Computed properties of PtSe6Br2 (P-1)

PtSe6Br2 was modelled from PdSe6Br2 (P-1) by replacing Pd by Pt.

Method
The geometry is from r2SCAN+rVV10 (our DFT code, 500 eV cutoff) under symmetry constraints. Single-point runs followed with the hybrid HSE06 (our DFT code). Values from rVV10 (our DFT code) follow a separate relaxation.

Computing times, on virtual CPUs of a shared AMD EPYC server
Method | k-points | One run
r2SCAN+rVV10 (our DFT code) | 6×4×4 | 57 s on 2 CPUs
r2SCAN+rVV10 (VASP) | 6×4×4 | not given
rVV10 (our DFT code) | 6×4×4 | 76 s on 1 CPU
r2SCAN (VASP) | 6×4×4 | not given
HSE06 (our DFT code) | 4×2×2 | 60 s on 1 CPU
PBE0 (VASP) | 4×2×2 | not given
One run is the wall time to compute the 9-atom cell from scratch, at fixed geometry with those k-points, plus any analysis of its bands, orbitals and charges, which differs between methods.

Spin-orbit coupling is left out of the properties listed below, though the crystal holds Pt. The formation energy's elemental references include the Br2 molecule.

Properties
Property | r2SCAN+rVV10 | HSE06 | rVV10
Band gap (eV) | 1.17 | 1.84 | 0.68
Formation energy (eV/atom) | −0.215 | n/a | −0.186
Volume per atom (Å³) | 27.02 | n/a | 27.43
Bulk modulus (GPa) | n/a | n/a | 23
Harmonic-mean electron mass (m_e) | 0.922 | n/a | n/a
Harmonic-mean hole mass (m_e) | 0.85 | n/a | 0.76

In r2SCAN+rVV10 the gap is indirect; the valence edge is mainly Se p. PBE0 typically makes a semiconductor's gap 0.5 eV too wide. The hybrid PBE0 in the program VASP disagrees on the band gap, giving 2.56 eV.

Stability
At 0 K, r2SCAN+rVV10 finds no imaginary vibration at the zone centre.

Structure
data_PtSe6Br2
_symmetry_space_group_name_H-M 'P-1'
_symmetry_Int_Tables_number 2
_cell_length_a 4.471
_cell_length_b 7.558
_cell_length_c 8.026
_cell_angle_alpha 66.25
_cell_angle_beta 87.33
_cell_angle_gamma 78.58
loop_
_atom_site_label
_atom_site_fract_x
_atom_site_fract_y
_atom_site_fract_z
Se1 0.0573 0.5169 0.7592
Se2 0.1525 0.7317 0.2882
Se3 0.1835 0.2082 0.4893
Br1 0.6122 0.1824 0.1287
Pt1 0 0 0